Relaxed structures: VCoNi2Si5

Films of VCoNi2Si5 were cut with (010) or (100) faces. Each has the bulk's composition, and bare surfaces. Indices refer to the conventional cell of the ordered crystal (Imm2). On the tetragonal axes of the simpler crystal in which Co and Ni aren't told apart, (010) is of the type {100} and (100) is of the type {100}. The in-plane lattice was held at the bulk's, and all atoms relaxed.

The (010) surface of VCoNi2Si5 (Imm2), 7.6 Å film, relaxed in r2SCAN:
36
Lattice="3.7875 0 0 0 16.2059 0 0 0 18.6865" pbc="T T F"
Si 0 12.019 6.361
Ni 1.894 13.573 6.425
Si 0 14.988 6.445
Si 0 1.319 6.488
Ni 1.894 2.739 6.488
Si 0 4.17 6.549
V 0 9.358 6.461
Si 0 6.717 6.586
Co 1.894 8.057 6.658
Si 1.894 12.163 8.177
V 1.894 1.334 8.349
Si 1.894 14.904 8.289
Co 0 0.036 8.415
Si 1.894 4.023 8.39
Si 1.894 9.455 8.371
Ni 0 10.824 8.393
Si 1.894 6.717 8.461
Ni 0 5.353 8.593
Ni 1.894 13.456 10.093
Si 0 14.82 10.226
Si 0 1.352 10.316
Ni 1.894 2.721 10.294
Co 1.894 8.139 10.271
V 0 9.437 10.337
Si 0 12.126 10.297
Si 0 6.801 10.397
Si 0 4.06 10.51
Co 0 16.16 12.029
Si 1.894 12.273 12.137
Si 1.894 14.82 12.101
V 1.894 1.255 12.225
Si 1.894 6.886 12.241
Si 1.894 9.422 12.199
Ni 0 10.842 12.199
Si 1.894 3.916 12.326
Ni 0 5.47 12.262

The (010) surface of VCoNi2Si5 (Imm2), 7.6 Å film, relaxed in PBEsol:
36
Lattice="3.7816 0 0 0 16.1995 0 0 0 18.6865" pbc="T T F"
Si 0 12.021 6.357
Ni 1.891 13.559 6.44
Si 0 1.331 6.512
Ni 1.891 2.736 6.488
Si 0 4.162 6.534
V 0 9.364 6.474
Si 0 14.961 6.454
Si 0 6.728 6.582
Co 1.891 8.063 6.651
Si 1.891 12.16 8.199
Si 1.891 14.901 8.303
Co 0 0.03 8.42
V 1.891 1.331 8.357
Si 1.891 4.008 8.39
Si 1.891 6.717 8.449
Si 1.891 9.451 8.374
Ni 0 10.819 8.387
Ni 0 5.352 8.577
Ni 1.891 13.452 10.11
Si 0 14.817 10.237
Si 0 1.351 10.312
Ni 1.891 2.719 10.299
Co 1.891 8.13 10.267
V 0 9.431 10.329
Si 0 12.108 10.297
Si 0 6.801 10.384
Si 0 4.06 10.487
Co 0 16.163 12.036
Si 1.891 14.828 12.104
V 1.891 1.264 12.212
Ni 0 5.459 12.247
Si 1.891 6.862 12.232
Si 1.891 9.431 12.175
Ni 0 10.836 12.198
Si 1.891 12.262 12.153
Si 1.891 3.921 12.33
